Relaxed structures: Li2SrGeS4

Films of Li2SrGeS4 with (100) faces were cut to different thicknesses. Each has the bulk's composition, and bare surfaces. The in-plane lattice was held at the bulk's, and all atoms relaxed.

Li2SrGeS4 (I-42m), relaxed in PBEsol (VASP):
{"group": "I-42m", "cell": {"a": 6.524, "c": 7.671}, "sites": [["Ge", "2b", 0, 0, 0.5], ["Li", "4d", 0, 0.5, 0.25], ["S", "8i", 0.1972, 0.1972, 0.3346], ["Sr", "2a", 0, 0, 0]]}

The (100) surface of Li2SrGeS4 (I-42m), 6.5 Å film, relaxed in PBEsol (VASP):
16
Lattice="6.5245 0 0 0 7.671 0 0 0 18.8356" pbc="T T F"
S 4.35 1.517 6.374
S 2.175 6.154 6.374
Ge 3.262 0 7.513
Sr 3.262 3.835 7.775
Li 5.983 1.459 8.067
Li 0.541 6.212 8.067
S 1.767 1.123 8.839
S 4.757 6.548 8.839
S 5.03 2.712 9.997
S 1.495 4.959 9.997
Li 2.721 2.377 10.768
Li 3.804 5.294 10.768
Sr 0 0 11.06
Ge 0 3.835 11.323
S 1.088 2.318 12.461
S 5.437 5.353 12.461

The (100) surface of Li2SrGeS4 (I-42m), 9.8 Å film, relaxed in PBEsol (VASP):
24
Lattice="6.5245 0 0 0 7.671 0 0 0 22.0978" pbc="T T F"
S 4.348 1.514 6.393
S 2.176 6.157 6.393
Ge 3.262 0 7.546
Li 6.163 1.48 7.899
Sr 3.262 3.835 7.895
Li 0.362 6.191 7.899
S 1.849 1.152 8.912
S 4.675 6.519 8.912
S 5.199 2.558 9.812
S 1.325 5.113 9.812
Sr 0 0 11.049
Li 3.262 1.783 11.049
Ge 0 3.835 11.049
Li 3.262 5.888 11.049
S 1.325 2.558 12.286
S 5.199 5.113 12.286
S 4.675 1.152 13.186
S 1.849 6.519 13.186
Li 0.362 1.48 14.199
Sr 3.262 3.835 14.202
Li 6.163 6.191 14.199
Ge 3.262 0 14.552
S 2.176 1.514 15.705
S 4.348 6.157 15.705

The (100) surface of Li2SrGeS4 (I-42m), 13.0 Å film, relaxed in PBEsol (VASP):
32
Lattice="6.5245 0 0 0 7.671 0 0 0 25.36" pbc="T T F"
S 4.346 1.507 6.402
S 2.179 6.164 6.402
Ge 3.262 0 7.562
Li 6.136 1.469 7.933
Sr 3.262 3.835 7.871
Li 0.389 6.202 7.933
S 1.827 1.145 8.917
S 4.698 6.526 8.917
S 5.179 2.594 9.817
S 1.346 5.077 9.817
Li 3.158 1.859 10.984
Li 3.366 5.812 10.984
Sr 0 0 11.113
Ge 0 3.835 11.07
S 1.248 2.536 12.359
S 5.277 5.135 12.359
S 4.51 1.299 13.001
S 2.015 6.372 13.001
Sr 3.262 3.835 14.247
Ge 3.262 0 14.29
Li 6.42 1.976 14.376
Li 0.104 5.695 14.376
S 1.916 1.242 15.543
S 4.608 6.429 15.543
S 5.089 2.69 16.443
S 1.436 4.981 16.443
Li 2.874 2.366 17.427
Li 3.651 5.305 17.427
Sr 0 0 17.489
Ge 0 3.835 17.798
S 1.083 2.328 18.958
S 5.441 5.343 18.958

The (100) surface of Li2SrGeS4 (I-42m), 16.3 Å film, relaxed in PBEsol (VASP):
40
Lattice="6.5245 0 0 0 7.671 0 0 0 28.6222" pbc="T T F"
S 4.346 1.51 6.4
S 2.178 6.161 6.4
Ge 3.262 0 7.557
Li 6.144 1.476 7.923
Sr 3.262 3.835 7.88
Li 0.38 6.195 7.923
S 1.832 1.149 8.912
S 4.692 6.522 8.912
S 5.19 2.587 9.819
S 1.334 5.084 9.819
Li 3.18 1.84 10.984
Li 3.345 5.831 10.984
Sr 0 0 11.093
Ge 0 3.835 11.078
S 1.283 2.544 12.344
S 5.242 5.127 12.344
S 4.528 1.271 13.008
S 1.997 6.4 13.008
Ge 3.262 0 14.311
Li 0 1.891 14.311
Sr 3.262 3.835 14.311
Li 0 5.78 14.311
S 1.997 1.271 15.614
S 4.528 6.4 15.614
S 5.242 2.544 16.278
S 1.283 5.127 16.278
Sr 0 0 17.529
Ge 0 3.835 17.544
Li 3.345 1.84 17.638
Li 3.18 5.831 17.638
S 1.334 2.587 18.803
S 5.19 5.084 18.803
S 4.692 1.149 19.71
S 1.832 6.522 19.71
Li 0.38 1.476 20.699
Sr 3.262 3.835 20.742
Li 6.144 6.195 20.699
Ge 3.262 0 21.065
S 2.178 1.51 22.222
S 4.346 6.161 22.222
